Relaxed structures from a DFT study of As on Sc's site in Sc2O3 (Ia-3)

They can include metastable forms and reference structures, such as a clean host or a free molecule. Learned potentials proposed many of the starting structures, and made any amorphous part.

A periodic cell (48 O and 32 Sc atoms), relaxed in r2SCAN:
80
Lattice="0 0 -9.8336 0 9.8336 0 9.8336 0 0" pbc="T T T"
Sc 7.375 2.105 -9.832
Sc 2.459 2.813 -9.833
O 3.524 1.289 -8.896
O 6.31 3.628 -8.895
O 1.393 6.207 -8.896
O 8.44 8.544 -8.897
O 8.896 1.392 -8.544
O 0.938 3.525 -8.544
O 5.854 6.311 -8.544
O 3.98 8.439 -8.545
O 6.206 0.936 -8.44
O 3.628 3.98 -8.44
O 8.544 5.855 -8.44
O 1.29 8.895 -8.441
Sc 4.917 2.458 -7.729
Sc 0.001 7.375 -7.729
Sc 2.812 -0.001 -7.376
Sc 2.105 4.917 -7.374
Sc 7.021 4.918 -7.375
Sc 7.729 9.832 -7.375
Sc 0 2.459 -7.021
Sc 4.916 7.375 -7.021
O 1.289 0.937 -6.31
O 8.544 3.981 -6.31
O 3.627 5.855 -6.309
O 6.206 8.895 -6.31
O 3.979 1.392 -6.207
O 5.854 3.525 -6.207
O 0.937 6.311 -6.205
O 8.897 8.44 -6.206
O 8.44 1.289 -5.855
O 1.393 3.628 -5.854
O 6.31 6.207 -5.853
O 3.523 8.544 -5.854
Sc 0 0 -4.917
Sc 4.917 0 -4.917
Sc 2.458 2.104 -4.917
Sc 7.375 2.812 -4.918
Sc 0 4.917 -4.917
Sc 4.917 4.917 -4.917
Sc 2.458 7.021 -4.915
Sc 7.376 7.729 -4.916
O 6.31 1.29 -3.979
O 3.524 3.627 -3.98
O 8.441 6.206 -3.979
O 1.394 8.545 -3.978
O 0.937 1.394 -3.627
O 8.897 3.522 -3.628
O 3.98 6.309 -3.627
O 5.854 8.442 -3.627
O 3.627 0.938 -3.524
O 6.206 3.978 -3.524
O 1.29 5.853 -3.523
O 8.544 8.897 -3.523
Sc 4.917 2.458 -2.813
Sc 0 7.375 -2.812
Sc 2.105 0.002 -2.458
Sc 7.022 0.001 -2.458
Sc 2.813 4.915 -2.459
Sc 7.729 4.916 -2.459
Sc -0.001 2.458 -2.104
Sc 4.917 7.375 -2.105
O 8.544 0.939 -1.392
O 1.289 3.979 -1.393
O 6.206 5.853 -1.394
O 3.627 8.897 -1.393
O 5.854 1.394 -1.289
O 3.98 3.523 -1.289
O 8.896 6.309 -1.29
O 0.937 8.441 -1.29
O 1.393 1.29 -0.936
O 8.44 3.627 -0.938
O 3.523 6.206 -0.938
O 6.31 8.544 -0.938
Sc 0 0 0
Sc 4.917 0 0
Sc 0 4.917 0
Sc 4.917 4.917 0
Sc 7.375 7.021 -0.001
Sc 2.459 7.729 -0.001

A periodic cell (1 As, 48 O and 31 Sc atoms, charge +2), relaxed in r2SCAN:
80
Lattice="0 0 -9.8336 0 9.8336 0 9.8336 0 0" pbc="T T T"
Sc 7.364 2.091 -9.813
Sc 2.463 2.809 -9.789
O 8.599 8.637 -9.096
O 3.554 1.3 -8.904
O 6.327 3.626 -8.896
O 1.392 6.255 -8.897
O 9.097 1.225 -8.642
O 5.859 6.329 -8.563
O 1.201 9.094 -8.601
O 0.93 3.553 -8.539
O 3.905 8.443 -8.55
O 6.253 0.937 -8.444
O 3.624 3.975 -8.441
O 8.546 5.925 -8.445
Sc 4.937 2.469 -7.717
Sc 0.018 7.366 -7.749
Sc 2.81 0.05 -7.368
Sc 2.114 4.935 -7.367
Sc 7.032 4.936 -7.374
Sc 7.741 9.813 -7.367
Sc 0.045 2.467 -7.029
Sc 4.897 7.371 -7.035
O 1.297 0.934 -6.28
O 8.559 3.972 -6.331
O 3.621 5.866 -6.303
O 8.896 8.442 -6.257
O 6.206 8.894 -6.332
O 3.974 1.398 -6.209
O 5.865 3.535 -6.212
O 0.938 6.33 -6.212
O 8.444 1.285 -5.929
O 1.394 3.623 -5.86
O 6.298 6.21 -5.868
O 3.503 8.561 -5.864
Sc 4.916 0.002 -4.92
Sc 9.833 -0.001 -4.917
Sc 2.47 2.118 -4.897
Sc 7.37 2.799 -4.939
Sc 4.915 4.917 -4.92
Sc 9.832 4.917 -4.92
Sc 2.462 7.032 -4.901
Sc 7.363 7.717 -4.942
O 6.33 1.272 -3.973
O 3.533 3.625 -3.967
O 8.434 6.208 -3.98
O 1.39 8.547 -3.912
O 0.936 1.393 -3.581
O 8.893 3.503 -3.63
O 3.967 6.298 -3.625
O 5.857 8.438 -3.627
O 8.533 8.901 -3.556
O 3.624 0.939 -3.505
O 6.21 3.967 -3.537
O 1.272 5.861 -3.509
Sc 4.937 2.461 -2.804
Sc 9.784 7.365 -2.816
Sc 2.087 0.019 -2.472
Sc 2.797 4.899 -2.464
Sc 7.718 4.895 -2.472
Sc 7.024 9.787 -2.468
Sc 9.811 2.469 -2.093
Sc 4.895 7.364 -2.119
O 1.283 3.908 -1.393
O 6.208 5.857 -1.399
O 3.578 8.897 -1.395
O 5.925 1.39 -1.286
O 3.97 3.504 -1.276
O 8.899 6.28 -1.302
O 8.638 0.736 -1.226
O 0.737 8.6 -1.205
O 8.44 3.578 -0.939
O 3.502 6.209 -0.942
O 6.279 8.534 -0.936
O 1.226 1.196 -0.742
Sc 4.915 4.918 -0.003
Sc 9.831 4.918 -0.002
Sc 7.366 7.023 -0.049
Sc 2.464 7.745 -0.024
As 0.004 9.824 -0.002
Sc 4.915 9.832 -0.002

A periodic cell (1 As, 48 O and 31 Sc atoms), relaxed in r2SCAN:
80
Lattice="0 0 -9.8336 0 9.8336 0 9.8336 0 0" pbc="T T T"
Sc 7.37 2.127 -9.828
Sc 2.466 2.817 -9.827
Sc 7.378 7.022 -9.832
Sc 2.467 7.725 -9.809
O 3.511 1.285 -8.913
O 6.298 3.628 -8.91
O 1.389 6.184 -8.926
O 8.38 8.514 -8.845
O 0.948 3.518 -8.555
O 5.855 6.3 -8.55
O 4.012 8.438 -8.559
O 6.176 0.931 -8.454
O 8.791 1.506 -8.503
O 3.625 3.976 -8.453
O 8.544 5.821 -8.462
O 1.351 8.801 -8.382
Sc 4.914 2.455 -7.735
Sc 9.821 7.386 -7.741
Sc 7.733 0.02 -7.402
Sc 2.105 4.924 -7.389
Sc 7.026 4.908 -7.388
Sc 2.813 9.824 -7.379
Sc 9.824 2.466 -7.029
Sc 4.933 7.378 -7.03
O 1.294 0.945 -6.323
O 8.545 3.99 -6.303
O 3.632 5.858 -6.323
O 6.216 8.904 -6.314
O 3.986 1.395 -6.214
O 5.856 3.521 -6.216
O 0.94 6.31 -6.216
O 8.908 8.448 -6.2
O 1.4 3.638 -5.862
O 6.32 6.205 -5.865
O 3.539 8.546 -5.858
O 8.457 1.292 -5.829
Sc 0.006 0.004 -4.934
Sc 4.93 0.005 -4.932
Sc 2.467 2.118 -4.937
Sc 7.379 2.812 -4.928
Sc 0.006 4.926 -4.932
Sc 4.922 4.92 -4.931
Sc 2.462 7.027 -4.935
Sc 7.383 7.732 -4.935
O 6.318 1.288 -3.982
O 3.533 3.63 -3.987
O 8.448 6.215 -3.984
O 1.406 8.543 -3.97
O 0.957 1.401 -3.641
O 8.901 3.533 -3.64
O 3.979 6.308 -3.641
O 5.862 8.445 -3.635
O 3.64 0.944 -3.534
O 6.21 3.981 -3.536
O 1.291 5.864 -3.527
O 8.55 8.898 -3.53
Sc 4.931 2.461 -2.818
Sc 9.82 7.375 -2.823
Sc 2.134 0.001 -2.502
Sc 2.813 4.915 -2.47
Sc 7.722 4.926 -2.469
Sc 7.023 9.816 -2.47
Sc 0.007 2.484 -2.144
Sc 4.915 7.372 -2.119
O 8.6 0.904 -1.385
O 1.293 3.961 -1.412
O 6.202 5.853 -1.405
O 3.612 8.886 -1.403
O 5.877 1.386 -1.308
O 3.981 3.519 -1.295
O 8.905 6.313 -1.299
O 0.896 8.51 -1.272
O 1.384 1.276 -0.962
O 8.44 3.62 -0.974
O 6.307 8.54 -0.957
O 3.521 6.205 -0.95
As 0.058 0.055 -0.126
Sc 4.922 0 -0.014
Sc 4.917 4.922 -0.01
Sc 9.83 4.907 -0.004

A periodic cell (1 As, 48 O and 31 Sc atoms, charge +1, atomic moments summing to 0.9 μB), relaxed in r2SCAN:
80
Lattice="0 0 -9.8336 0 9.8336 0 9.8336 0 0" pbc="T T T"
Sc 7.37 2.099 -9.826
Sc 2.461 2.812 -9.81
O 8.51 8.588 -8.985
O 3.538 1.295 -8.899
O 6.318 3.626 -8.898
O 1.392 6.229 -8.897
O 8.98 1.322 -8.591
O 5.858 6.32 -8.556
O 0.935 3.538 -8.541
O 3.943 8.443 -8.548
O 1.245 8.982 -8.514
O 6.227 0.938 -8.444
O 3.626 3.977 -8.442
O 8.545 5.89 -8.445
Sc 4.927 2.465 -7.722
Sc 0.008 7.37 -7.737
Sc 2.81 0.027 -7.372
Sc 2.111 4.928 -7.372
Sc 7.028 4.925 -7.377
Sc 7.733 9.824 -7.373
Sc 0.024 2.464 -7.024
Sc 4.906 7.372 -7.031
O 1.293 0.937 -6.297
O 8.552 3.975 -6.321
O 3.624 5.861 -6.307
O 6.206 8.894 -6.322
O 3.976 1.395 -6.208
O 5.86 3.529 -6.209
O 0.936 6.319 -6.209
O 8.894 8.441 -6.231
O 8.442 1.286 -5.892
O 1.394 3.627 -5.859
O 6.304 6.207 -5.865
O 3.514 8.554 -5.863
Sc 0 0 -4.918
Sc 4.916 0 -4.919
Sc 2.463 2.113 -4.907
Sc 7.373 2.803 -4.928
Sc 4.917 4.917 -4.92
Sc 9.832 4.916 -4.918
Sc 2.459 7.029 -4.912
Sc 7.368 7.72 -4.93
O 6.318 1.279 -3.976
O 3.529 3.626 -3.975
O 8.437 6.205 -3.981
O 1.391 8.545 -3.946
O 0.937 1.393 -3.607
O 8.894 3.513 -3.629
O 3.97 6.303 -3.628
O 5.855 8.439 -3.631
O 3.626 0.939 -3.517
O 6.207 3.971 -3.531
O 1.28 5.86 -3.518
O 8.538 8.898 -3.542
Sc 4.925 2.459 -2.806
Sc 9.805 7.37 -2.815
Sc 2.098 0.011 -2.466
Sc 2.801 4.906 -2.463
Sc 7.72 4.906 -2.467
Sc 7.02 9.806 -2.466
Sc 9.823 2.463 -2.101
Sc 4.906 7.369 -2.117
O 1.285 3.944 -1.392
O 6.204 5.855 -1.398
O 3.603 8.894 -1.396
O 8.587 0.85 -1.324
O 5.889 1.39 -1.289
O 3.973 3.515 -1.282
O 8.897 6.295 -1.297
O 0.85 8.512 -1.247
O 1.32 1.244 -0.853
O 8.439 3.604 -0.942
O 3.513 6.206 -0.942
O 6.294 8.538 -0.939
As 9.832 -0.001 -0.002
Sc 4.917 4.917 -0.002
Sc 9.831 4.916 -0.002
Sc 7.37 7.02 -0.03
Sc 2.463 7.734 -0.012
Sc 4.915 9.832 -0.003

A periodic cell (1 As, 48 O and 31 Sc atoms, charge +2), relaxed in r2SCAN:
80
Lattice="0 0 -9.8336 0 9.8336 0 9.8336 0 0" pbc="T T T"
Sc 7.386 7.045 -9.829
O 6.302 3.642 -8.89
O 1.39 6.251 -8.882
O 8.518 8.56 -8.892
O 3.307 1.195 -8.717
O 8.893 1.402 -8.552
O 0.924 3.554 -8.555
O 5.813 6.357 -8.552
O 6.19 0.955 -8.449
O 3.623 3.946 -8.448
O 8.532 5.88 -8.424
O 3.938 8.626 -8.423
O 1.462 8.996 -8.317
Sc 4.926 2.475 -7.727
Sc 0.003 7.36 -7.7
As 2.811 0.002 -7.376
Sc 2.111 4.916 -7.379
Sc 7.023 4.918 -7.379
Sc 7.735 9.832 -7.378
Sc 0.002 2.474 -7.056
Sc 4.923 7.359 -7.026
O 1.462 0.841 -6.436
O 3.939 1.212 -6.328
O 8.531 3.955 -6.33
O 3.622 5.886 -6.307
O 6.189 8.878 -6.306
O 5.814 3.48 -6.203
O 0.923 6.278 -6.201
O 8.893 8.43 -6.203
O 3.306 8.642 -6.035
O 8.518 1.274 -5.864
O 1.391 3.584 -5.874
O 6.303 6.192 -5.864
Sc 2.475 2.098 -4.917
Sc 7.386 2.788 -4.928
Sc 4.911 4.92 -4.913
Sc 9.822 4.894 -4.915
Sc 2.407 7.011 -4.92
Sc 7.383 7.702 -4.918
Sc 0.015 9.783 -4.914
Sc 4.952 9.818 -4.898
O 6.306 1.265 -4.005
O 3.522 3.617 -3.99
O 8.448 6.199 -3.972
O 1.405 8.529 -3.944
O 0.961 1.391 -3.69
O 3.644 0.93 -3.555
O 8.881 3.511 -3.642
O 3.958 6.325 -3.639
O 5.852 8.434 -3.631
O 6.203 3.965 -3.535
O 1.283 5.845 -3.534
O 8.56 8.895 -3.533
Sc 4.917 2.465 -2.812
Sc 0 7.364 -2.785
Sc 2.127 0.001 -2.462
Sc 7.043 0 -2.461
Sc 2.801 4.915 -2.461
Sc 7.713 4.917 -2.46
Sc 0 2.47 -2.138
Sc 4.916 7.369 -2.11
O 8.56 0.938 -1.389
O 1.282 3.988 -1.388
O 6.201 5.868 -1.387
O 3.643 8.905 -1.366
O 5.852 1.4 -1.289
O 3.96 3.508 -1.282
O 8.883 6.322 -1.28
O 0.962 8.442 -1.232
O 1.404 1.303 -0.979
O 8.447 3.633 -0.951
O 3.519 6.218 -0.932
O 6.304 8.569 -0.916
Sc 0.015 0.05 -0.008
Sc 4.95 0.018 -0.022
Sc 7.384 2.131 -0.003
Sc 2.407 2.822 -0.004
Sc 4.911 4.915 -0.008
Sc 9.821 4.938 -0.006
Sc 2.475 7.738 -0.002

A periodic cell (1 As, 48 O and 31 Sc atoms), relaxed in r2SCAN:
80
Lattice="0 0 -9.8336 0 9.8336 0 9.8336 0 0" pbc="T T T"
Sc 4.921 4.905 -9.813
Sc 7.37 7.017 -9.817
Sc 4.901 9.776 -9.805
O 6.305 3.619 -8.877
O 1.387 6.238 -8.892
O 8.476 8.55 -8.903
O 3.346 1.199 -8.786
O 8.876 1.408 -8.57
O 0.924 3.546 -8.56
O 4.017 8.307 -8.621
O 5.875 6.285 -8.529
O 1.329 9.008 -8.461
O 6.167 0.931 -8.436
O 3.616 3.928 -8.442
O 8.556 5.864 -8.423
Sc 4.905 2.444 -7.672
Sc 0 7.361 -7.72
As 2.638 0.019 -7.452
Sc 7.73 0.004 -7.384
Sc 2.112 4.919 -7.375
Sc 7.019 4.922 -7.363
Sc 9.801 2.501 -7.055
Sc 4.901 7.382 -6.987
O 1.313 0.966 -6.443
O 8.549 3.991 -6.303
O 3.633 5.791 -6.306
O 6.238 8.902 -6.321
O 5.885 3.527 -6.2
O 0.945 6.313 -6.205
O 8.918 8.447 -6.219
O 4.039 1.497 -6.102
O 8.463 1.293 -5.871
O 1.386 3.627 -5.87
O 6.319 6.204 -5.838
O 3.718 8.371 -5.586
Sc 2.491 2.13 -4.921
Sc 7.382 2.8 -4.906
Sc 0.006 4.923 -4.912
Sc 4.933 4.907 -4.906
Sc 2.496 6.987 -4.884
Sc 7.378 7.73 -4.917
Sc 0.001 9.823 -4.92
Sc 4.923 9.83 -4.921
O 3.527 3.625 -3.959
O 8.447 6.212 -3.976
O 1.387 8.537 -3.992
O 6.341 1.288 -3.944
O 0.937 1.393 -3.672
O 8.898 3.531 -3.634
O 4.002 6.258 -3.592
O 5.904 8.429 -3.6
O 3.632 0.944 -3.505
O 6.212 3.965 -3.51
O 1.289 5.839 -3.497
O 8.563 8.912 -3.535
Sc 4.922 2.441 -2.797
Sc 0.002 7.373 -2.813
Sc 7.724 4.924 -2.458
Sc 2.113 9.83 -2.486
Sc 7.019 9.823 -2.455
Sc 2.816 4.894 -2.448
Sc 9.828 2.468 -2.134
Sc 4.934 7.36 -2.113
O 8.534 0.961 -1.409
O 1.278 3.973 -1.388
O 6.207 5.845 -1.377
O 3.629 8.884 -1.416
O 5.824 1.366 -1.264
O 3.971 3.493 -1.265
O 8.888 6.319 -1.285
O 0.934 8.444 -1.289
O 1.387 1.293 -0.972
O 8.433 3.633 -0.944
O 3.526 6.182 -0.938
O 6.31 8.54 -0.909
Sc 9.803 0.027 -0.058
Sc 7.341 2.118 -0.006
Sc 2.423 2.814 -0.01
Sc 9.822 4.931 -0.011
Sc 2.487 7.703 -0.035

A periodic cell (1 As, 48 O and 31 Sc atoms, charge +1, atomic moments summing to 0.9 μB), relaxed in r2SCAN:
80
Lattice="0 0 -9.8336 0 9.8336 0 9.8336 0 0" pbc="T T T"
Sc 4.929 0.011 -9.831
Sc 7.388 2.113 -9.83
Sc 7.392 7.036 -9.831
O 3.488 1.282 -8.883
O 6.316 3.63 -8.895
O 1.397 6.226 -8.883
O 8.5 8.549 -8.888
O 8.909 1.393 -8.542
O 0.943 3.535 -8.548
O 5.854 6.326 -8.544
O 3.978 8.475 -8.521
O 6.215 0.941 -8.44
O 3.635 3.978 -8.444
O 8.549 5.862 -8.429
O 1.394 8.944 -8.343
Sc 4.925 2.46 -7.731
Sc 0.003 7.352 -7.705
Sc 2.12 4.913 -7.375
Sc 7.03 4.912 -7.376
Sc 7.74 9.829 -7.373
As 2.771 9.811 -7.349
Sc 0.011 2.468 -7.039
Sc 4.929 7.365 -7.034
O 1.393 0.854 -6.365
O 8.552 3.961 -6.322
O 3.631 5.879 -6.305
O 6.196 8.885 -6.307
O 3.979 1.363 -6.225
O 5.852 3.511 -6.206
O 0.937 6.287 -6.197
O 8.9 8.43 -6.197
O 3.394 8.608 -5.954
O 8.499 1.277 -5.856
O 1.398 3.596 -5.862
O 6.316 6.199 -5.859
Sc 4.938 0.007 -4.915
Sc 2.483 2.11 -4.902
Sc 7.386 2.796 -4.924
Sc 0 4.9 -4.911
Sc 4.924 4.919 -4.919
Sc 2.435 7.006 -4.907
Sc 7.38 7.712 -4.914
Sc 0.008 9.798 -4.895
O 6.316 1.275 -3.994
O 3.534 3.627 -3.98
O 8.451 6.201 -3.971
O 1.406 8.531 -3.952
O 0.955 1.387 -3.656
O 8.895 3.513 -3.634
O 3.978 6.319 -3.633
O 5.855 8.443 -3.633
O 3.645 0.934 -3.527
O 6.214 3.972 -3.531
O 1.292 5.847 -3.527
O 8.558 8.89 -3.521
Sc 4.931 2.462 -2.806
Sc 0.007 7.365 -2.788
Sc 2.125 -0.001 -2.451
Sc 2.817 4.916 -2.458
Sc 7.729 4.913 -2.456
Sc 7.037 9.831 -2.453
Sc 0.011 2.464 -2.12
Sc 4.928 7.375 -2.108
O 8.564 0.931 -1.385
O 1.293 3.986 -1.396
O 6.215 5.861 -1.389
O 3.643 8.894 -1.384
O 5.87 1.395 -1.29
O 3.986 3.525 -1.29
O 8.899 6.31 -1.281
O 0.956 8.44 -1.247
O 1.403 1.297 -0.953
O 8.454 3.625 -0.942
O 3.532 6.208 -0.936
O 6.322 8.552 -0.931
Sc 0.014 0.03 -0.007
Sc 2.453 2.822 -0.007
Sc 0.004 4.923 -0.001
Sc 4.928 4.916 -0.003
Sc 2.485 7.719 -0.004

A periodic cell (1 As, 48 O and 31 Sc atoms), relaxed in r2SCAN:
80
Lattice="0 0 -9.8336 0 9.8336 0 9.8336 0 0" pbc="T T T"
Sc 2.462 2.816 -9.827
O 3.523 1.291 -8.898
O 6.307 3.63 -8.9
O 1.391 6.205 -8.895
O 8.401 8.523 -8.852
O 8.9 1.386 -8.558
O 0.935 3.523 -8.545
O 5.848 6.306 -8.547
O 3.982 8.443 -8.543
O 6.209 0.942 -8.442
O 3.625 3.981 -8.441
O 8.541 5.845 -8.445
O 1.286 8.887 -8.435
Sc 4.916 2.46 -7.731
Sc 9.822 7.373 -7.725
Sc 2.816 0.004 -7.376
Sc 2.103 4.92 -7.377
Sc 7.019 4.918 -7.378
Sc 7.717 9.83 -7.369
Sc 0.009 2.462 -7.018
Sc 4.916 7.376 -7.025
O 1.291 0.937 -6.312
O 8.544 3.979 -6.315
O 3.626 5.854 -6.312
O 6.203 8.896 -6.308
O 3.981 1.393 -6.209
O 5.853 3.525 -6.209
O 0.933 6.308 -6.208
O 8.898 8.439 -6.196
O 8.441 1.295 -5.861
O 1.392 3.626 -5.856
O 6.309 6.207 -5.855
O 3.524 8.544 -5.857
Sc 4.914 -0.001 -4.917
Sc 9.832 0.002 -4.918
Sc 2.459 2.104 -4.917
Sc 7.374 2.812 -4.92
Sc 4.915 4.917 -4.918
Sc 9.831 4.918 -4.921
Sc 2.457 7.021 -4.921
Sc 7.374 7.728 -4.916
O 6.307 1.29 -3.985
O 3.521 3.627 -3.983
O 8.437 6.203 -3.985
O 1.391 8.545 -3.996
O 0.939 1.392 -3.627
O 8.896 3.525 -3.633
O 3.979 6.31 -3.63
O 5.852 8.44 -3.629
O 3.626 0.936 -3.526
O 6.206 3.978 -3.527
O 1.289 5.848 -3.531
O 8.543 8.898 -3.519
Sc 4.913 2.458 -2.816
Sc 0.001 7.371 -2.82
Sc 2.812 4.918 -2.46
Sc 7.727 4.917 -2.462
Sc 2.109 9.819 -2.462
Sc 7.015 9.832 -2.465
Sc 0 2.467 -2.115
Sc 4.917 7.375 -2.107
O 8.525 0.978 -1.42
O 1.292 3.978 -1.393
O 6.204 5.851 -1.398
O 3.641 8.902 -1.394
O 5.845 1.395 -1.292
O 3.977 3.522 -1.291
O 8.894 6.314 -1.294
O 0.989 8.4 -1.32
O 1.387 1.284 -0.938
O 8.438 3.637 -0.937
O 3.525 6.205 -0.939
O 6.315 8.544 -0.941
As 9.822 0.014 0
Sc 7.365 2.115 -0.013
Sc 0.001 4.92 -0.004
Sc 4.914 4.917 -0.004
Sc 7.369 7.016 -0.004
Sc 2.461 7.722 -0.003
Sc 4.919 9.832 0

A periodic cell (1 As, 96 O and 63 Sc atoms, charge +2), relaxed in r2SCAN:
160
Lattice="-9.8336 -9.8336 0 -9.8336 0 -9.8336 0 -9.8336 -9.8336" pbc="T T T"
O -11.062 -11.031 -18.927
O -13.802 -13.341 -18.39
O -16.049 -15.689 -18.273
Sc -12.643 -14.739 -17.209
Sc -11.928 -9.852 -17.193
Sc -14.761 -12.296 -16.86
Sc -9.787 -7.37 -16.852
O -13.455 -10.773 -16.158
O -16.045 -13.808 -16.141
O -10.779 -11.232 -16.093
O -8.538 -8.906 -16.134
O -15.69 -18.272 -16.049
O -13.809 -16.141 -16.045
O -11.232 -8.546 -15.762
O -18.273 -16.049 -15.689
O -13.364 -13.461 -15.695
Sc -12.297 -16.86 -14.76
Sc -14.753 -14.752 -14.753
Sc -12.3 -11.95 -14.753
Sc -17.21 -12.642 -14.74
Sc -9.831 -9.84 -14.745
Sc -7.368 -7.729 -14.733
O -13.342 -18.39 -13.802
O -16.141 -16.045 -13.809
O -11.233 -13.468 -13.814
O -8.45 -11.125 -13.815
O -13.35 -8.549 -13.82
O -10.773 -16.158 -13.455
O -15.695 -13.363 -13.462
O -13.815 -11.233 -13.468
O -8.903 -8.448 -13.466
O -10.77 -6.315 -13.468
O -13.462 -15.695 -13.364
O -11.125 -10.774 -13.378
O -6.2 -8.897 -13.352
O -18.391 -13.802 -13.341
O -8.549 -13.821 -13.349
Sc -14.739 -17.209 -12.642
Sc -9.836 -12.296 -12.642
Sc -16.86 -14.76 -12.296
Sc -11.951 -14.753 -12.299
Sc -2.815 -9.881 -12.298
Sc -12.642 -9.836 -12.297
Sc -7.729 -9.836 -12.288
Sc -11.938 -4.934 -12.299
Sc -14.753 -12.299 -11.95
Sc -9.852 -17.193 -11.928
Sc -4.934 -12.299 -11.938
Sc -9.831 -7.38 -11.938
O -8.547 -15.762 -11.231
O -13.469 -13.815 -11.232
O -16.093 -10.779 -11.232
O -6.202 -10.764 -11.22
O -11.123 -8.897 -11.23
O -8.543 -5.853 -11.218
O -11.032 -18.926 -11.062
O -10.775 -13.378 -11.124
O -8.898 -11.23 -11.123
O -13.815 -8.45 -11.124
O -3.906 -8.436 -11.121
O -5.847 -6.318 -11.118
O -10.761 -3.533 -11.129
O -18.928 -11.061 -11.032
O -11.232 -16.093 -10.779
O -16.158 -13.454 -10.773
O -6.315 -13.467 -10.77
O -13.379 -11.125 -10.775
O -3.534 -11.13 -10.762
O -8.437 -8.545 -10.77
O -11.219 -6.202 -10.765
Sc -17.193 -11.928 -9.852
Sc -12.298 -2.815 -9.88
Sc -7.37 -16.852 -9.787
Sc -9.841 -14.745 -9.83
Sc -12.297 -12.642 -9.835
Sc -7.38 -11.938 -9.831
Sc -14.745 -9.83 -9.84
Sc -9.834 -9.834 -9.834
Sc -4.923 -9.837 -9.827
Sc -12.288 -7.729 -9.836
Sc -2.474 -7.739 -9.815
Sc -7.371 -7.025 -9.832
Sc -9.827 -4.922 -9.837
Sc -4.917 -4.917 -9.834
O -8.448 -13.465 -8.902
O -11.231 -11.122 -8.897
O -16.134 -8.537 -8.905
O -6.289 -8.542 -8.893
O -13.352 -6.2 -8.898
O -3.51 -6.213 -8.894
O -8.436 -3.574 -8.888
O -0.741 -8.605 -8.635
O -8.636 -0.741 -8.606
O -8.907 -16.134 -8.538
O -13.821 -13.35 -8.549
O -15.762 -11.231 -8.547
O -5.853 -11.217 -8.543
O -10.77 -8.436 -8.544
O -8.893 -6.289 -8.543
O -11.125 -13.815 -8.449
O -8.545 -10.77 -8.437
O -13.466 -8.902 -8.447
O -3.575 -8.888 -8.435
O -6.199 -5.852 -8.435
O -11.121 -3.905 -8.436
Sc -9.837 -12.287 -7.729
Sc -14.734 -7.367 -7.729
Sc -4.915 -7.368 -7.717
Sc -9.816 -2.474 -7.739
Sc -7.73 -14.733 -7.368
Sc -16.853 -9.786 -7.37
Sc -11.939 -9.831 -7.38
Sc -7.026 -9.831 -7.371
Sc -7.717 -4.914 -7.368
Sc -2.808 -4.907 -7.371
Sc -9.832 -7.37 -7.025
Sc -4.928 -2.458 -7.025
O -13.468 -10.77 -6.315
O -8.543 -8.893 -6.289
O -1.277 -5.865 -6.326
O -11.119 -5.846 -6.318
O -6.206 -3.972 -6.303
O -8.898 -13.352 -6.2
O -10.765 -11.219 -6.202
O -5.853 -8.434 -6.199
O -3.973 -6.304 -6.206
O -8.895 -3.509 -6.213
O -11.218 -8.542 -5.852
O -8.435 -6.199 -5.853
O -3.527 -3.622 -5.859
O -6.326 -1.277 -5.866
O -6.318 -11.118 -5.847
Sc -12.3 -11.938 -4.934
Sc -9.837 -9.827 -4.922
Sc -4.917 -9.834 -4.917
Sc -7.368 -7.717 -4.914
Sc -2.458 -7.025 -4.928
Sc -9.834 -4.917 -4.917
Sc -4.915 -4.915 -4.915
Sc 0 -4.917 -4.917
Sc -7.372 -2.807 -4.907
Sc -4.917 0 -4.917
O -6.304 -6.205 -3.973
O -1.395 -3.618 -3.978
O -8.436 -11.121 -3.905
O -8.889 -8.435 -3.575
O -5.859 -3.526 -3.622
O -3.979 -1.395 -3.619
O -11.13 -10.761 -3.533
O -6.213 -8.894 -3.509
O -3.623 -5.859 -3.527
Sc -9.881 -12.297 -2.815
Sc -4.907 -7.371 -2.807
Sc -7.74 -9.815 -2.474
Sc -7.025 -4.928 -2.458
O -3.619 -3.978 -1.394
O -5.865 -6.326 -1.277
O -8.605 -8.635 -0.74
Sc -4.917 -4.917 0
As -0.001 0.001 0
